Trigonal Mo2AuC from first principles

This crystal was derived from Nb2AuC (R3m) by replacing Nb by Mo.

Method
r2SCAN: meta-GGA DFT, gave the structure
HSE06: hybrid DFT, relaxed for itself

Computing times, on virtual CPUs of a shared AMD EPYC server
Method | k-points | One run
r2SCAN | 14×14×14 | 1.9 min on 1 CPU
r2SCAN+SOC | 14×14×14 | 96 s on 2 CPUs
HSE06 | 11×11×11 | 43 s on 8 CPUs
HSE12s | 11×11×11 | 44 s on 8 CPUs
One run is the wall time to compute the 4-atom cell from scratch, at fixed geometry with those k-points, plus any analysis of its bands, orbitals and charges, which differs between methods.

The formation energy's elemental references include diamond-cubic C. The plasma energy is the unscreened one, from the bands' slopes on the Fermi surface, which was sampled on a fine grid of its own, and not on the k-mesh. It is not the plasmon's energy, which is shifted by transitions between bands. Among metals that have been measured, Drude fits to optical data mostly come within 10% of such values for simple and noble metals. They are up to about 40% lower for transition metals and their compounds, and lower still for strongly correlated ones. The mean over directions is a root mean square. Spin-orbit coupling can matter with Au: in tests on metals with 5d elements, it lowered the plasma energy by 5% typically and 17% at most. The resistivity is only the part that phonons cause in a perfect, ordered crystal, by the Boltzmann equation with harmonic phonons and no thermal expansion. In tests, half of 74 compounds measured 1.1 to 2 times r2SCAN's value, or 1.2 to 2.1 times PBEsol's, in part from their defects. A quarter measured more, carbides often several times as much, and a few about a third less than was computed. Spin-orbit coupling is left out, and can matter with Au: in tests with Ta, W, Re, Ir and Pt, leaving it out put the resistivity 4 to 36% low. With a mean free path under about 3 nm a real metal's resistivity begins to saturate. That is left out, and may be why PBEsol puts titanium's and vanadium's about 25% high. Vanadium's is 60% high in r2SCAN, which makes its coupling too strong. The mean over directions is the inverse of the mean conductivity, and is near a polycrystal's value. HSE06 tends to make a metal's bands too wide and its moments too large, so a GGA is often nearer to measurement.

Properties
Method | Formation energy (eV/atom) | Volume per atom (Å³) | Resistivity from phonons at 300 K (mean over directions), in μΩ cm | Drude plasma energy (mean over directions), in eV
r2SCAN | 0.015 | 13.83 | 54.8 | 4.35
HSE06 | 0.058 | 13.65 | n/a | n/a

It has no band gap in r2SCAN, and the states at the Fermi level are mainly Mo d. It has none in HSE06 or HSE12s either.

Stability
At 0 K, r2SCAN finds no imaginary vibration in a supercell of 500 atoms.

Structure
The crystal is trigonal (R3m). Its primitive cell in fractional coordinates:
a, b, c = 3.048, 3.048, 7.097 Å; α, β, γ = 102.4°, 90°, 120°
C 0.6091 0.2182 0.8273
Mo 0.9983 0.9965 0.9948
Mo 0.2208 0.4416 0.6625
Au 0.4433 0.8867 0.33